Relaxed structures from a DFT study of H on S's site in CdS (P63mc)

They can include metastable forms and reference structures, such as a clean host or a free molecule. Learned potentials proposed many of the starting structures, and made any amorphous part.

A periodic cell (Cd24HS23, charge +1), relaxed in r2SCAN+rVV10:
48
Lattice="8.2872 0 -6.7361 -4.1436 7.1769 -6.7361 4.1436 7.1769 6.7361" pbc="T T T"
Cd 4.091 4.823 -10.1
S 4.12 4.788 -7.576
S 2.103 8.378 -7.618
S 6.194 8.371 -7.547
Cd 2.059 5.999 -6.75
Cd 6.165 5.963 -6.704
Cd 4.109 9.589 -6.696
Cd 8.288 9.559 -6.708
Cd 6.21 13.118 -6.699
S 4.177 2.435 -4.212
S -2.086 5.944 -4.245
S 2.037 6.037 -4.211
S 6.225 5.975 -4.186
S 0.072 9.61 -4.239
S 4.218 9.637 -4.178
S 8.289 9.602 -4.186
S 6.262 13.36 -4.178
H 7.795 2.695 -3.835
Cd 6.383 1.456 -3.417
Cd 8.155 4.523 -3.389
Cd 0.012 4.734 -3.441
Cd 4.108 4.834 -3.397
Cd 10.266 8.228 -3.423
Cd 4.222 12.048 -3.362
Cd 2.172 8.428 -3.349
Cd 6.249 8.367 -3.344
Cd -1.589 8.122 -3.212
S -0.025 4.824 -0.865
S 4.14 4.788 -0.857
S 8.298 4.766 -0.856
S 10.286 8.323 -0.857
S 2.12 1.168 -0.838
S 2.058 8.348 -0.811
S 6.198 8.351 -0.811
S -0.018 11.943 -0.827
S 4.158 11.926 -0.824
Cd -0.025 2.368 -0.644
Cd 4.191 2.406 -0.052
Cd 2.073 13.111 -0.056
Cd 2.085 5.951 0.017
Cd 6.226 5.952 -0.012
Cd 4.132 9.539 0.04
Cd 8.244 9.586 -0.007
S 1.944 5.807 2.545
S 6.223 5.942 2.53
S 4.125 9.466 2.608
Cd 6.306 8.328 3.32
Cd 4.12 4.821 3.382

A periodic cell (Cd24HS23, charge -1), relaxed in r2SCAN+rVV10:
48
Lattice="8.2872 0 -6.7361 -4.1436 7.1769 -6.7361 4.1436 7.1769 6.7361" pbc="T T T"
Cd 5.785 8.425 -10.579
S 6.184 8.365 -7.883
S 2.172 8.333 -7.668
S 4.183 4.74 -7.615
Cd 6.293 5.998 -6.908
Cd 2.122 5.962 -6.763
Cd 0.097 9.516 -6.801
Cd 4.216 9.535 -6.769
Cd 4.234 2.353 -6.743
Cd 6.301 13.205 -6.69
Cd 8.469 2.03 -6.144
S 6.154 6.134 -4.34
S -0.094 9.498 -4.251
S 8.324 9.528 -4.268
S 4.291 2.345 -4.209
S -1.949 5.881 -4.182
S 2.051 5.928 -4.202
S 4.099 9.622 -4.22
S 6.308 13.315 -4.148
Cd 6.695 1.492 -3.518
Cd 4.199 4.772 -3.455
Cd 2.187 1.171 -3.394
Cd 2.011 8.352 -3.41
Cd 6.193 8.464 -3.38
Cd -0.032 11.876 -3.376
Cd 8.334 11.946 -3.438
Cd 4.224 12.044 -3.43
H 7.294 3.271 -3.331
Cd 8.109 4.878 -3.274
Cd 0.055 4.646 -3.214
S 2.162 1.12 -0.875
S 4.161 4.76 -0.885
S 4.219 11.89 -0.882
S 2.067 8.283 -0.849
S 6.271 8.35 -0.842
S 10.52 8.414 -0.801
S 0.042 11.925 -0.826
S 0.01 4.495 -0.663
S 8.363 4.826 -0.723
Cd -0.065 9.484 -0.105
Cd 2.026 5.867 -0.006
Cd 6.213 5.949 0.008
Cd 4.151 9.505 -0.026
Cd 2.167 13.084 0.007
S 6.19 5.938 2.543
S 4.203 9.475 2.513
S 1.986 5.884 2.569
Cd 2.111 8.315 3.388

A periodic cell (Cd24HS23, atomic moments summing to 0.5 μB), relaxed in r2SCAN+rVV10:
48
Lattice="8.2872 0 -6.7361 -4.1436 7.1769 -6.7361 4.1436 7.1769 6.7361" pbc="T T T"
S 6.191 8.36 -7.854
S 4.156 4.764 -7.605
S 2.163 8.354 -7.595
Cd 6.249 6 -6.862
Cd 4.21 2.378 -6.75
Cd 8.232 9.498 -6.816
Cd 0.096 9.565 -6.782
Cd 2.089 5.961 -6.743
Cd 4.233 9.527 -6.719
S 6.191 6.036 -4.298
S 8.307 9.545 -4.251
S 4.191 2.415 -4.209
S -2.008 5.908 -4.191
S 2.013 5.981 -4.194
S -0.013 9.57 -4.241
S 4.168 9.615 -4.189
S 6.3 13.342 -4.193
Cd -2.266 8.424 -3.762
H 7.641 2.875 -3.706
Cd 6.407 1.436 -3.398
Cd 4.132 4.832 -3.422
Cd 2.073 8.39 -3.373
Cd 6.233 8.392 -3.356
Cd -0.016 11.949 -3.361
Cd 4.237 12.046 -3.405
Cd 8.288 11.953 -3.417
Cd 0.028 4.672 -3.252
Cd 8.135 4.694 -3.349
Cd 10.352 8.306 -3.333
S 2.205 1.101 -0.856
S 4.149 4.783 -0.869
S 4.202 11.892 -0.867
S 8.329 4.764 -0.808
S 2.071 8.314 -0.827
S 6.27 8.343 -0.821
S 10.503 8.42 -0.768
S 0.012 11.931 -0.819
S 0.015 4.581 -0.689
Cd 2.054 5.919 0.027
Cd 6.229 5.942 -0.001
Cd 10.39 6.004 -0.003
Cd 4.163 9.509 0
Cd 2.134 13.059 0.001
Cd 0.222 2.186 0.335
S 6.22 5.946 2.535
S 4.157 9.483 2.545
S 1.975 5.874 2.582
Cd 6.282 8.347 3.343

A periodic cell (Cd24HS23, charge +1), relaxed in r2SCAN+rVV10:
48
Lattice="8.2872 0 -6.7361 -4.1436 7.1769 -6.7361 4.1436 7.1769 6.7361" pbc="T T T"
Cd 4.143 4.762 -10.063
S 2.095 8.357 -7.768
S 6.231 8.369 -7.573
S 4.14 4.766 -7.538
Cd 6.235 5.943 -6.78
Cd 2.07 6.006 -6.771
Cd 4.094 9.511 -6.789
Cd -2.039 5.978 -6.747
Cd 6.23 13.117 -6.726
Cd 8.156 2.299 -6.451
H 7.832 2.143 -4.568
S 0.084 9.61 -4.288
S 4.168 9.626 -4.264
S 4.164 2.382 -4.173
S -2.033 5.896 -4.19
S 2.043 6.002 -4.216
S 6.167 6.001 -4.236
S 8.326 9.547 -4.171
S 6.273 13.189 -4.202
Cd 6.391 1.3 -3.605
Cd 4.103 4.783 -3.374
Cd 2.157 8.393 -3.38
Cd 6.2 8.418 -3.393
Cd 4.185 12.01 -3.377
Cd 2.1 1.199 -3.254
Cd 0.057 4.694 -3.299
Cd -1.573 8.123 -3.251
Cd 0.064 11.961 -3.321
Cd 8.286 5.282 -3.218
S 6.19 8.351 -0.862
S 4.147 4.774 -0.841
S 8.269 4.758 -0.81
S 2.059 8.339 -0.848
S 10.313 8.338 -0.816
S 0.021 11.94 -0.804
S 4.155 11.948 -0.844
S 1.98 1.231 -0.701
S -0.001 4.645 -0.739
Cd 4.176 2.353 -0.12
Cd 2.057 5.939 -0.031
Cd 6.186 5.988 0.035
Cd 8.232 9.545 0.022
Cd 0.03 9.561 0.043
Cd 4.131 9.554 -0.015
S 2.14 5.969 2.52
S 4.203 9.531 2.524
S 6.24 6.013 2.563
Cd 2.141 8.389 3.389

A periodic cell (Cd24HS23, charge -1), relaxed in r2SCAN+rVV10:
48
Lattice="8.2872 0 -6.7361 -4.1436 7.1769 -6.7361 4.1436 7.1769 6.7361" pbc="T T T"
H 4.909 8.875 -11.679
Cd 4.044 4.915 -10.177
S 6.139 8.44 -7.785
S 4.111 4.835 -7.621
S 2.103 8.422 -7.575
Cd -2.052 6.001 -6.752
Cd 6.178 6.068 -6.803
Cd 8.196 9.604 -6.811
Cd 4.161 2.456 -6.739
Cd 2.051 6.043 -6.743
Cd 4.138 9.662 -6.722
S 6.165 6.138 -4.268
S 4.12 2.497 -4.219
S -2.035 5.936 -4.204
S 1.971 6.066 -4.186
S -0.028 9.672 -4.223
S 4.126 9.746 -4.172
S 8.255 9.662 -4.248
S 6.261 13.594 -4.104
Cd -2.162 8.418 -3.642
Cd 6.563 1.962 -3.369
Cd 7.928 4.345 -3.394
Cd 4.109 4.912 -3.439
Cd 10.253 8.308 -3.37
Cd 2.055 8.479 -3.377
Cd 6.183 8.482 -3.37
Cd 4.237 12.201 -3.423
Cd -0.001 4.716 -3.283
S 2.169 1.191 -0.938
S 4.092 4.867 -0.866
S 4.153 11.977 -0.871
S 8.322 4.887 -0.804
S 2.018 8.38 -0.821
S 6.216 8.419 -0.827
S 10.419 8.473 -0.816
S -0.044 12.041 -0.805
S -0.035 4.692 -0.727
Cd 4.186 2.458 -0.045
Cd 6.207 6 -0.018
Cd 4.112 9.592 -0.015
Cd 2.009 5.989 0.09
Cd 10.336 6.096 0.117
Cd 0.131 2.287 0.157
S 6.15 5.999 2.53
S 4.066 9.523 2.531
S 1.799 5.868 2.618
Cd 6.232 8.414 3.271
Cd 4.01 4.895 3.379

A periodic cell (Cd48HS47, charge +1), relaxed in r2SCAN+rVV10:
96
Lattice="0 0 13.4722 12.4308 7.1769 0 0 14.3539 0" pbc="T T T"
Cd 2.107 5.967 0.047
Cd 8.246 9.606 0.004
Cd 10.306 13.165 0.008
Cd 10.381 20.3 0.043
S 4.167 2.442 2.503
S 6.229 5.973 2.506
S 4.135 9.491 2.518
S 0.02 9.576 2.509
S 8.345 9.585 2.526
S 2.047 13.134 2.504
S 10.374 13.107 2.531
S 6.176 13.195 2.521
S 8.372 16.805 2.518
S 1.942 5.829 2.569
S 10.433 6.173 2.563
H 12.024 9.809 2.867
Cd 8.362 4.88 3.328
Cd 2.036 8.276 3.329
Cd 6.27 8.366 3.339
Cd 10.572 8.629 3.315
Cd 12.315 11.66 3.318
Cd 4.135 11.883 3.321
Cd 8.239 11.993 3.326
Cd 10.407 15.515 3.339
Cd 6.298 15.617 3.319
Cd 4.136 4.843 3.375
Cd 12.389 19.13 3.381
Cd 2.485 15.324 3.54
S 10.4 8.389 5.848
S 4.155 4.787 5.899
S 8.298 4.79 5.86
S 2.064 8.354 5.861
S 6.221 8.37 5.872
S 0.007 11.948 5.903
S 12.426 11.906 5.85
S 4.139 11.955 5.861
S 8.281 11.966 5.859
S 10.365 15.543 5.868
S 6.219 15.559 5.862
S 2.049 1.209 5.957
Cd 2.053 5.964 6.677
Cd 6.235 5.987 6.718
Cd 10.36 5.991 6.68
Cd 0.002 9.547 6.72
Cd 4.137 9.556 6.696
Cd 8.302 9.568 6.665
Cd 2.08 13.126 6.747
Cd 10.366 13.148 6.665
Cd 6.216 13.164 6.698
Cd 4.179 16.76 6.745
Cd 8.297 16.753 6.7
Cd 12.387 9.583 6.85
S 2.091 5.968 9.22
S 4.148 9.535 9.237
S 8.285 9.569 9.209
S 6.21 13.148 9.236
S 10.353 13.157 9.212
S 8.303 16.747 9.238
S 10.366 20.318 9.223
S 6.24 5.96 9.254
S 0.015 9.544 9.257
S 2.084 13.117 9.282
S 4.185 16.74 9.277
S 0.013 2.384 9.388
Cd 4.16 4.789 10.078
Cd 0.002 4.855 10.076
Cd 2.083 8.344 10.093
Cd 10.308 8.336 10.069
Cd 6.228 8.358 10.06
Cd 4.168 11.914 10.089
Cd 8.286 11.955 10.052
Cd 2.142 15.5 10.085
Cd 6.258 15.529 10.089
Cd 10.367 15.542 10.072
Cd 8.31 19.127 10.097
Cd 12.415 19.112 10.073
S 4.157 4.8 12.622
S 2.075 8.335 12.633
S 10.3 8.342 12.641
S 6.224 8.374 12.602
S 4.152 11.932 12.627
S 8.271 11.969 12.598
S 12.425 12.017 12.646
S 10.366 15.535 12.611
S 6.243 15.55 12.632
S 8.316 19.145 12.637
S 12.42 19.114 12.615
S 2.113 15.522 12.663
Cd 12.414 9.568 12.871
Cd 6.242 5.992 13.443
Cd 0.006 9.539 13.445
Cd 2.07 13.097 13.42
Cd 4.193 16.773 13.426
Cd 4.145 9.536 13.451
Cd 6.207 13.159 13.462
Cd 8.315 16.751 13.456

A periodic cell (Cd48HS47, charge -1), relaxed in r2SCAN+rVV10:
96
Lattice="0 0 13.4722 12.4308 7.1769 0 0 14.3539 0" pbc="T T T"
Cd 2.014 5.896 0.015
Cd 4.183 9.536 -0.001
Cd 0.01 9.575 0.004
Cd 4.153 16.715 0.012
Cd 8.323 16.708 0
Cd 0.141 2.104 0.585
S 4.011 2.349 2.539
S 6.152 6.001 2.529
S 10.392 6.151 2.526
S 4.141 9.542 2.541
S 8.383 9.537 2.527
S 2.097 13.151 2.489
S 6.223 13.153 2.507
S 10.25 13.352 2.495
S 12.428 16.762 2.546
S 8.215 16.859 2.536
S 1.929 5.884 2.579
Cd 1.581 1.339 2.906
Cd 10.834 8.692 3.147
Cd 8.315 4.938 3.336
Cd 8.322 11.936 3.315
Cd 4.141 11.962 3.337
Cd 6.151 15.561 3.309
Cd 12.422 19.19 3.286
Cd 4.084 4.75 3.353
Cd 2.058 8.318 3.351
Cd 6.276 8.402 3.357
Cd 10.284 15.705 3.402
H 11.273 10.524 3.513
Cd 12.206 12.076 3.518
S 1.976 1.279 5.576
S 10.424 8.373 5.751
S 12.429 19.143 5.845
S 4.152 4.827 5.9
S 8.315 4.829 5.885
S 2.096 8.393 5.901
S 6.245 8.414 5.905
S 4.135 12.007 5.877
S 8.327 11.977 5.878
S 6.204 15.575 5.859
S 10.351 15.576 5.94
S 0.044 4.888 6.052
Cd 4.048 2.376 6.565
Cd 2.037 13.295 6.559
Cd 6.241 6.007 6.726
Cd 10.401 6.043 6.706
Cd 0.021 9.593 6.727
Cd 4.16 9.617 6.714
Cd 8.387 9.56 6.66
Cd 12.423 9.607 6.692
Cd 6.239 13.169 6.669
Cd 8.264 16.791 6.714
Cd 10.353 13.186 6.829
Cd 2.132 6.04 6.851
S 2.084 13.173 9.129
S 4.146 16.741 9.138
S 0.038 2.387 9.228
S 8.357 9.554 9.229
S 6.242 13.159 9.223
S 6.226 5.973 9.27
S 10.379 6.02 9.256
S 0.029 9.568 9.272
S 4.164 9.553 9.259
S 8.297 16.754 9.262
S 2.061 5.965 9.386
S 10.405 13.138 9.364
Cd 0.032 11.987 10.049
Cd 4.141 11.976 10.014
Cd 4.164 4.737 10.102
Cd 6.272 8.384 10.069
Cd 8.289 11.938 10.094
Cd 2.109 15.536 10.07
Cd 6.195 15.559 10.054
Cd 10.369 15.566 10.107
Cd 8.321 19.153 10.093
Cd 2.095 8.38 10.156
Cd 10.432 8.402 10.176
Cd 0.013 4.702 10.262
S 4.143 4.763 12.646
S 6.262 8.354 12.615
S 4.173 11.911 12.567
S 8.302 11.946 12.63
S 0.013 11.95 12.595
S 2.113 15.514 12.582
S 6.234 15.545 12.603
S 10.392 15.513 12.644
S 8.317 19.119 12.637
S 2.083 8.318 12.697
S 10.48 8.418 12.704
S 0.003 4.514 12.813
Cd 2.12 13.126 13.429
Cd 6.218 13.147 13.436
Cd 6.227 5.958 13.458
Cd 10.377 5.997 13.455
Cd 8.336 9.551 13.468
Cd 10.427 13.09 13.453

A periodic cell (Cd48HS47, atomic moments summing to 0.5 μB), relaxed in r2SCAN+rVV10:
96
Lattice="0 0 13.4722 12.4308 7.1769 0 0 14.3539 0" pbc="T T T"
Cd 2.071 5.938 0.004
Cd 10.404 6.011 0.004
Cd 0.291 2.241 0.334
S 4.163 2.432 2.482
S 6.209 6.002 2.513
S 0 9.585 2.52
S 4.102 9.551 2.527
S 8.249 9.616 2.517
S 2.056 13.162 2.473
S 6.183 13.198 2.482
S 10.323 13.181 2.519
S 8.323 16.821 2.53
S 1.942 5.857 2.557
S 10.421 6.185 2.551
Cd 1.909 1.319 2.928
H 11.73 9.989 3.064
Cd 8.353 4.904 3.324
Cd 2.034 8.294 3.334
Cd 4.129 11.967 3.329
Cd 6.239 15.593 3.324
Cd 12.411 19.162 3.343
Cd 4.126 4.818 3.355
Cd 6.204 8.39 3.369
Cd 10.417 8.628 3.382
Cd 12.27 11.812 3.394
Cd 8.235 12.008 3.351
Cd 10.36 15.57 3.374
S 2.001 1.251 5.58
S 0.012 4.78 5.92
S 4.159 4.806 5.889
S 8.318 4.809 5.869
S 2.081 8.362 5.876
S 6.235 8.393 5.909
S 10.376 8.387 5.908
S 0.004 11.962 5.881
S 4.14 11.98 5.86
S 8.299 11.967 5.899
S 10.37 15.546 5.915
S 6.217 15.568 5.859
Cd 4.064 2.361 6.579
Cd 2.068 13.267 6.575
Cd 0.035 2.381 6.748
Cd 6.244 5.985 6.726
Cd 10.382 6 6.745
Cd 0.023 9.571 6.728
Cd 4.142 9.582 6.707
Cd 6.221 13.171 6.687
Cd 8.29 16.77 6.698
Cd 2.082 5.982 6.751
Cd 8.311 9.58 6.768
Cd 10.372 13.154 6.773
S 2.099 13.158 9.14
S 4.165 16.735 9.142
S 4.168 9.545 9.249
S 6.244 13.157 9.231
S 8.328 16.754 9.246
S 0.052 2.368 9.277
S 2.058 5.959 9.296
S 6.248 5.969 9.267
S 10.382 6.022 9.291
S 0.033 9.562 9.269
S 8.355 9.554 9.316
S 10.417 13.129 9.312
Cd 4.161 4.757 10.041
Cd 0.039 11.975 10.039
Cd 4.151 11.961 10.017
Cd 6.229 15.565 10.027
Cd 2.098 8.356 10.114
Cd 6.252 8.369 10.086
Cd 8.303 11.966 10.088
Cd 2.138 15.519 10.062
Cd 10.384 15.544 10.09
Cd 8.328 19.14 10.108
Cd 0.03 4.72 10.215
Cd 10.436 8.392 10.226
S 4.165 4.788 12.59
S 6.29 8.356 12.629
S 0.01 11.945 12.586
S 4.198 11.9 12.566
S 8.314 11.959 12.63
S 2.229 15.465 12.579
S 6.299 15.548 12.574
S 10.412 15.503 12.635
S 2.108 8.335 12.659
S 8.35 19.135 12.653
S 0.034 4.61 12.767
S 10.54 8.446 12.777
Cd 6.242 5.957 13.441
Cd 2.127 13.063 13.41
Cd 6.229 13.158 13.413
Cd 4.251 16.754 13.424
Cd 4.203 9.525 13.464
Cd 0.032 9.565 13.451
Cd 8.359 9.569 13.451
Cd 10.411 13.104 13.453
Cd 8.36 16.725 13.466

A periodic cell (Cd24HS23, charge +1), relaxed in r2SCAN+rVV10:
48
Lattice="8.2872 0 -6.7361 -4.1436 7.1769 -6.7361 4.1436 7.1769 6.7361" pbc="T T T"
Cd 2.318 8.515 -10.057
Cd 5.995 8.515 -10.056
S 4.12 4.784 -7.574
S 2.101 8.41 -7.542
S 6.144 8.378 -7.541
Cd 4.14 2.407 -6.736
Cd 2.067 6.003 -6.734
Cd 6.165 5.975 -6.714
Cd 8.246 9.548 -6.737
Cd 6.231 13.118 -6.707
Cd 4.13 9.568 -6.567
S 4.327 2.41 -4.201
S 6.315 5.891 -4.176
S 2.085 6.022 -4.194
S -2.15 6.126 -4.193
S -0.133 9.562 -4.17
S 8.254 9.565 -4.197
S 6.272 13.3 -4.171
S 4.139 9.586 -4.058
H 8.285 2.395 -3.604
Cd 2.216 1.202 -3.452
Cd 10.288 8.26 -3.462
Cd 4.154 4.812 -3.382
Cd -0.048 4.894 -3.446
Cd 0.039 11.97 -3.369
Cd 8.284 11.959 -3.377
Cd 8.294 4.529 -3.324
Cd 6.223 8.309 -3.32
Cd 1.997 8.41 -3.319
Cd 4.219 12.023 -3.315
S 2.142 1.173 -0.875
S -0.029 4.839 -0.868
S 10.299 8.312 -0.884
Cd -0.007 2.375 -0.783
S 8.305 4.729 -0.807
S 4.152 4.788 -0.844
S 2.054 8.367 -0.777
S 6.208 8.367 -0.778
S -0.003 11.941 -0.832
S 4.139 11.958 -0.775
Cd 4.161 2.424 0.027
Cd 2.085 5.957 -0.005
Cd 6.234 5.96 -0.007
Cd 2.046 13.142 0.008
Cd 4.132 9.56 0.061
S 2.013 5.826 2.533
S 6.257 5.967 2.535
S 4.151 9.565 2.644

A periodic cell (Cd24HS23, charge +1), relaxed in r2SCAN+rVV10:
48
Lattice="8.2872 0 -6.7361 -4.1436 7.1769 -6.7361 4.1436 7.1769 6.7361" pbc="T T T"
Cd 6.102 8.572 -10.268
Cd 1.601 8.066 -9.955
S 6.185 8.415 -7.721
S 4.135 4.775 -7.577
S 2.094 8.354 -7.556
Cd 6.192 6.03 -6.82
Cd 8.263 9.558 -6.764
Cd 2.068 5.941 -6.698
Cd -2.066 5.967 -6.703
Cd 4.181 9.591 -6.741
Cd 8.401 2.455 -6.488
H 8.783 2.648 -4.426
S 6.295 5.9 -4.268
S 6.223 13.084 -4.284
S 4.104 2.428 -4.207
S 2.063 5.966 -4.172
S -2.104 6.105 -4.163
S 4.163 9.502 -4.224
S 8.307 9.548 -4.212
S -0.001 9.624 -4.222
Cd 8.394 4.682 -3.535
Cd 4.181 4.833 -3.361
Cd 6.257 8.307 -3.384
Cd 2.046 8.367 -3.385
Cd 4.148 11.877 -3.375
Cd 8.315 11.943 -3.374
Cd 0.093 12.009 -3.369
Cd 1.993 1.245 -3.337
Cd -0.036 4.83 -3.308
Cd 10.374 8.399 -3.278
S 8.293 4.744 -0.989
S 2.068 8.4 -0.853
S 2.067 1.21 -0.778
S 4.166 4.805 -0.836
S 6.229 8.365 -0.849
S 0.016 11.963 -0.834
S 4.141 11.965 -0.842
S 0.018 4.78 -0.749
S 10.48 8.442 -0.703
Cd 10.342 5.978 -0.113
Cd 4.165 2.42 -0.017
Cd 2.108 6.028 -0.006
Cd 6.262 5.969 -0.028
Cd 4.151 9.565 -0.007
Cd 8.304 9.552 -0.028
S 2.138 6.006 2.544
S 6.295 6.03 2.519
S 4.104 9.627 2.539

A periodic cell (Cd24HS23, charge +1), relaxed in HSE06:
48
Lattice="8.2872 0 -6.7361 -4.1436 7.1769 -6.7361 4.1436 7.1769 6.7361" pbc="T T T"
Cd 4.102 4.815 -10.096
S 4.121 4.79 -7.572
S 2.104 8.389 -7.61
S 6.202 8.368 -7.55
Cd 2.06 6.004 -6.751
Cd 6.17 5.962 -6.709
Cd 4.117 9.586 -6.691
Cd 8.289 9.562 -6.711
Cd 6.21 13.121 -6.708
S 4.179 2.437 -4.213
S -2.082 5.951 -4.24
S 2.038 6.033 -4.213
S 6.217 5.969 -4.192
S 0.065 9.599 -4.235
S 4.21 9.628 -4.174
S 8.284 9.593 -4.188
S 6.266 13.342 -4.182
H 7.809 2.673 -3.839
Cd 6.369 1.44 -3.409
Cd 8.161 4.543 -3.385
Cd 0.01 4.74 -3.442
Cd 4.102 4.833 -3.394
Cd 10.27 8.238 -3.422
Cd 4.218 12.042 -3.357
Cd 2.163 8.422 -3.345
Cd 6.244 8.36 -3.341
Cd -1.6 8.126 -3.213
S -0.027 4.815 -0.871
S 4.138 4.789 -0.853
S 10.293 8.329 -0.859
S 2.115 1.172 -0.844
S 8.292 4.76 -0.849
S 2.059 8.35 -0.808
S 6.2 8.356 -0.808
S -0.015 11.946 -0.829
S 4.155 11.933 -0.817
Cd -0.024 2.369 -0.649
Cd 2.071 13.117 -0.052
Cd 4.185 2.407 -0.05
Cd 2.079 5.95 0.008
Cd 6.223 5.956 -0.011
Cd 4.133 9.541 0.037
Cd 8.249 9.588 -0.008
S 1.957 5.818 2.538
S 6.226 5.951 2.533
S 4.127 9.479 2.602
Cd 6.303 8.337 3.317
Cd 4.126 4.813 3.379

A periodic cell (Cd24HS23, net moment 1 μB), relaxed in HSE06:
48
Lattice="8.2872 0 -6.7361 -4.1436 7.1769 -6.7361 4.1436 7.1769 6.7361" pbc="T T T"
S 6.198 8.36 -7.802
S 4.158 4.758 -7.606
S 2.16 8.354 -7.583
Cd 6.238 5.994 -6.846
Cd 0.096 9.571 -6.784
Cd 4.206 2.378 -6.748
Cd 2.095 5.953 -6.745
Cd 4.228 9.54 -6.726
Cd 6.247 13.174 -6.733
S 6.192 6.024 -4.282
S 4.179 2.421 -4.208
S -2.021 5.887 -4.205
S 2.027 5.977 -4.199
S 8.305 9.54 -4.243
S 0.011 9.586 -4.247
S 4.165 9.606 -4.197
S 6.292 13.34 -4.182
H 7.608 2.873 -3.678
Cd -2.169 8.377 -3.724
Cd 6.359 1.438 -3.369
Cd 4.136 4.831 -3.414
Cd 2.074 8.38 -3.377
Cd 6.229 8.387 -3.363
Cd 8.281 11.946 -3.416
Cd 4.23 12.033 -3.406
Cd 0.031 4.686 -3.269
Cd 8.123 4.686 -3.342
Cd 10.359 8.313 -3.34
S 2.213 1.096 -0.856
S 4.157 4.79 -0.863
S 4.206 11.893 -0.868
S 8.324 4.773 -0.812
S 2.076 8.317 -0.832
S 6.268 8.347 -0.83
S 10.475 8.399 -0.777
S 0.013 11.929 -0.825
S 0.021 4.627 -0.714
Cd -0.042 9.503 -0.073
Cd 2.063 5.927 0.033
Cd 6.232 5.951 0.001
Cd 4.164 9.511 -0.005
Cd 2.136 13.049 -0.007
Cd 0.213 2.206 0.231
S 6.225 5.953 2.536
S 4.158 9.496 2.54
S 1.969 5.877 2.589
Cd 6.267 8.35 3.345
Cd 4.129 4.781 3.374

A periodic cell (Cd24HS23, charge -1), relaxed in HSE06:
48
Lattice="8.2872 0 -6.7361 -4.1436 7.1769 -6.7361 4.1436 7.1769 6.7361" pbc="T T T"
Cd 5.817 8.409 -10.569
S 6.183 8.367 -7.853
S 2.179 8.332 -7.651
S 4.183 4.739 -7.616
Cd 6.279 5.998 -6.89
Cd 2.123 5.957 -6.764
Cd 0.101 9.519 -6.807
Cd 4.211 9.545 -6.762
Cd 4.229 2.355 -6.749
Cd 6.301 13.194 -6.694
Cd 8.471 2.043 -6.188
S 6.152 6.132 -4.325
S -0.076 9.509 -4.26
S 8.322 9.525 -4.263
S 4.275 2.352 -4.219
S -1.961 5.866 -4.194
S 2.06 5.925 -4.204
S 4.1 9.618 -4.216
S 6.311 13.3 -4.156
Cd 6.673 1.486 -3.508
Cd 4.201 4.769 -3.45
Cd 2.183 1.168 -3.393
Cd 2.014 8.344 -3.41
Cd 6.192 8.463 -3.381
Cd -0.029 11.88 -3.377
Cd 8.332 11.94 -3.437
Cd 4.221 12.041 -3.43
H 7.274 3.281 -3.316
Cd 8.108 4.893 -3.264
Cd 0.056 4.647 -3.232
S 2.179 1.11 -0.873
S 4.168 4.762 -0.881
S 2.068 8.285 -0.85
S 4.218 11.891 -0.883
S 6.266 8.353 -0.846
S 10.501 8.395 -0.803
S 0.043 11.921 -0.831
S 0.014 4.531 -0.679
S 8.356 4.831 -0.72
Cd -0.057 9.488 -0.1
Cd 2.04 5.872 0
Cd 6.214 5.956 0.009
Cd 4.15 9.508 -0.028
Cd 2.168 13.077 0.001
S 6.194 5.938 2.542
S 4.201 9.475 2.511
S 1.986 5.885 2.573
Cd 2.112 8.316 3.385

A periodic cell (Cd24HS23, charge +1), relaxed in DD-RSH-CAM:
48
Lattice="8.2872 0 -6.7361 -4.1436 7.1769 -6.7361 4.1436 7.1769 6.7361" pbc="T T T"
Cd 4.103 4.814 -10.096
S 4.122 4.79 -7.571
S 2.104 8.389 -7.61
S 6.2 8.369 -7.551
Cd 2.06 6.004 -6.752
Cd 6.17 5.964 -6.709
Cd 4.117 9.585 -6.69
Cd 8.288 9.562 -6.711
Cd 6.21 13.121 -6.709
S 4.179 2.439 -4.213
S -2.083 5.952 -4.241
S 2.036 6.037 -4.212
S 6.216 5.97 -4.191
S 0.065 9.599 -4.235
S 4.213 9.629 -4.172
S 8.284 9.593 -4.187
S 6.266 13.339 -4.182
H 7.829 2.661 -3.855
Cd 6.365 1.434 -3.409
Cd 8.164 4.55 -3.384
Cd 0.009 4.74 -3.444
Cd 4.1 4.835 -3.394
Cd 10.269 8.237 -3.421
Cd 4.218 12.042 -3.356
Cd 2.164 8.425 -3.345
Cd 6.245 8.36 -3.34
Cd -1.612 8.132 -3.218
S -0.028 4.817 -0.873
S 4.139 4.788 -0.854
S 10.292 8.328 -0.858
S 2.116 1.171 -0.843
S 8.292 4.76 -0.848
S 2.059 8.351 -0.807
S 6.198 8.357 -0.806
S -0.015 11.945 -0.829
S 4.156 11.931 -0.815
Cd -0.024 2.369 -0.647
Cd 2.071 13.117 -0.053
Cd 4.185 2.407 -0.05
Cd 2.079 5.95 0.006
Cd 6.223 5.956 -0.012
Cd 4.132 9.541 0.042
Cd 8.248 9.587 -0.008
S 1.959 5.818 2.537
S 6.226 5.949 2.533
S 4.127 9.477 2.61
Cd 6.305 8.335 3.318
Cd 4.126 4.812 3.378
